GaSb3SeTe5 (Pm)

This crystal was derived from InSb3SeTe5 (Pm; itself made from Sb2Te3 by substitution) by replacing In by Ga.

How was it computed?
The geometry is from PBE+D3(BJ) (GPAW, 550 eV cutoff) under symmetry constraints. Values from the machine-learned potential PET-OMat-S+D3(BJ) follow a separate relaxation.

Computing times, on virtual CPUs of a shared server
Method | k-points | One run
PBE+D3(BJ) (GPAW) | 4×6×3 | 3.9 min on 2 CPUs
mBJ (VASP) | 4×6×3 | not given
HSE06 (VASP) | 2×4×2 | not given
PET-OMat-S+D3(BJ) | n/a | under 1 s on 1 CPU
One run is the wall time to compute the 10-atom cell from scratch, at fixed geometry with those k-points, plus any analysis of its bands, orbitals and charges, which differs between methods.

Where are the atoms?
The crystal is monoclinic, Pm (No. 6), with a = 7.265 Å, b = 4.107 Å, c = 9.992 Å, β = 102.0°. Its sites are Se 1a (0.016, 0, 0.010); Ga 1a (0.568, 0, 0.784); Sb 1a (0.392, 0, 0.182), 1b (0.098, 1/2, 0.821), 1b (0.905, 1/2, 0.195); Te 1a (0.781, 0, 0.370), 1a (0.208, 0, 0.635), 1b (0.293, 1/2, 0.370), 1b (0.715, 1/2, 0.652), 1b (0.524, 1/2, 0.981). Ga has 5 Te at 2.73 to 2.91 Å.

What does the calculation predict?
Property | Method and value
Formation energy (eV/atom) | PBE+D3(BJ) gives −0.165, PET-OMat-S+D3(BJ) gives −0.172
Volume per atom (Å³) | PBE+D3(BJ) gives 29.17, PET-OMat-S+D3(BJ) gives 29.37
Bulk modulus (GPa) | PET-OMat-S+D3(BJ) gives 33

It has no band gap in PBE+D3(BJ).

What is known of its stability?
At 0 K, PET-OMat-S+D3(BJ) finds no imaginary vibration in a supercell of 80 atoms.